Relaxed structures: Mg3FeB8

One point defect at a time was put into Mg3FeB8: Mg vacancy (site 1 of 2); Mg vacancy (site 2 of 2). The perfect cell has 24 atoms. Its lattice was held, and the atoms relaxed.

A neutral Mg vacancy (site 1 of 2) in Mg3FeB8 (Cmmm), 24-atom cell, spin-polarized, relaxed in PBE (VASP):
{"group": "Cmmm", "cell": {"a": 6.747, "b": 10.501, "c": 6.058}, "sites": [["B", "8p", 0.235, 0.3352, 0], ["B", "8q", 0.2371, 0.336, 0.5], ["B", "16r", 0.2255, 0.4186, 0.2511], ["Fe", "2b", 0, 0.5, 0], ["Fe", "2c", 0, 0.5, 0.5], ["Mg", "2d", 0, 0, 0.5], ["Mg", "8n", 0, 0.2353, 0.2457]]}

A neutral Mg vacancy (site 2 of 2) in Mg3FeB8 (Cmmm), 24-atom cell, spin-polarized, relaxed in PBE (VASP):
{"group": "Amm2", "cell": {"a": 6.058, "b": 6.747, "c": 10.501}, "sites": [["B", "4d", 0, 0.2324, 0.5823], ["B", "4d", 0, 0.2327, 0.418], ["B", "4e", 0.5, 0.2268, 0.5829], ["B", "4e", 0.5, 0.2298, 0.4179], ["B", "8f", 0.2514, 0.2376, 0.3356], ["B", "8f", 0.2526, 0.2378, 0.6661], ["Fe", "4c", 0.2506, 0, 0.504], ["Mg", "2a", 0, 0, 0.2426], ["Mg", "2a", 0, 0, 0.7556], ["Mg", "2b", 0.5, 0, 0.2437], ["Mg", "4c", 0.2571, 0, 0.9938]]}
